Relaxed structures: V3B2

In V3B2, one V atom in 18 (12-fold site) was replaced by Li, Co or Au. All runs used one cell of 30 atoms, in which the atoms and the lattice relaxed.

Li substituting for V (12-fold site) in V3B2 (P4/mbm), 1 in 18, relaxed in r2SCAN:
{"group": "P4/m", "cell": {"a": 5.691, "c": 9.016}, "sites": [["B", "4j", 0.1104, 0.3926, 0], ["B", "8l", 0.1113, 0.3897, 0.3323], ["Li", "1a", 0, 0, 0], ["V", "1c", 0.5, 0.5, 0], ["V", "2g", 0, 0, 0.3343], ["V", "2h", 0.5, 0.5, 0.3325], ["V", "4k", 0.1781, 0.6784, 0.5], ["V", "8l", 0.1791, 0.6776, 0.1666]]}

Li substituting for V (12-fold site) in V3B2 (P4/mbm), 1 in 18, relaxed in PBEsol:
{"group": "P4/m", "cell": {"a": 5.666, "c": 8.953}, "sites": [["B", "4j", 0.1111, 0.3925, 0], ["B", "8l", 0.1117, 0.3891, 0.3323], ["Li", "1a", 0, 0, 0], ["V", "1c", 0.5, 0.5, 0], ["V", "2g", 0, 0, 0.334], ["V", "2h", 0.5, 0.5, 0.3328], ["V", "4k", 0.1782, 0.6786, 0.5], ["V", "8l", 0.179, 0.6774, 0.1666]]}

Co substituting for V (12-fold site) in V3B2 (P4/mbm), 1 in 18, spin-polarized, relaxed in r2SCAN:
{"group": "P4/m", "cell": {"a": 5.683, "c": 9.006}, "sites": [["B", "4j", 0.1104, 0.389, 0], ["B", "8l", 0.1116, 0.3894, 0.3326], ["Co", "1a", 0, 0, 0], ["V", "1c", 0.5, 0.5, 0], ["V", "2g", 0, 0, 0.3333], ["V", "2h", 0.5, 0.5, 0.3328], ["V", "4k", 0.1778, 0.6784, 0.5], ["V", "8l", 0.1782, 0.6784, 0.1663]]}

Co substituting for V (12-fold site) in V3B2 (P4/mbm), 1 in 18, spin-polarized, relaxed in PBEsol:
{"group": "P4/m", "cell": {"a": 5.654, "c": 8.942}, "sites": [["B", "4j", 0.11, 0.386, 0], ["B", "8l", 0.112, 0.3888, 0.3327], ["Co", "1a", 0, 0, 0], ["V", "1c", 0.5, 0.5, 0], ["V", "2g", 0, 0, 0.3321], ["V", "2h", 0.5, 0.5, 0.3331], ["V", "4k", 0.1777, 0.6786, 0.5], ["V", "8l", 0.1787, 0.6774, 0.1667]]}

Au substituting for V (12-fold site) in V3B2 (P4/mbm), 1 in 18, relaxed in r2SCAN:
{"group": "P4/m", "cell": {"a": 5.731, "c": 9.052}, "sites": [["Au", "1a", 0, 0, 0], ["B", "4j", 0.1134, 0.3981, 0], ["B", "8l", 0.1113, 0.3888, 0.334], ["V", "1c", 0.5, 0.5, 0], ["V", "2g", 0, 0, 0.3333], ["V", "2h", 0.5, 0.5, 0.3348], ["V", "4k", 0.1772, 0.6786, 0.5], ["V", "8l", 0.1823, 0.6705, 0.1705]]}

Au substituting for V (12-fold site) in V3B2 (P4/mbm), 1 in 18, relaxed in PBEsol:
{"group": "P4/m", "cell": {"a": 5.706, "c": 8.992}, "sites": [["Au", "1a", 0, 0, 0], ["B", "4j", 0.1136, 0.3971, 0], ["B", "8l", 0.1116, 0.3882, 0.3341], ["V", "1c", 0.5, 0.5, 0], ["V", "2g", 0, 0, 0.333], ["V", "2h", 0.5, 0.5, 0.3351], ["V", "4k", 0.1772, 0.6787, 0.5], ["V", "8l", 0.1823, 0.6702, 0.1705]]}
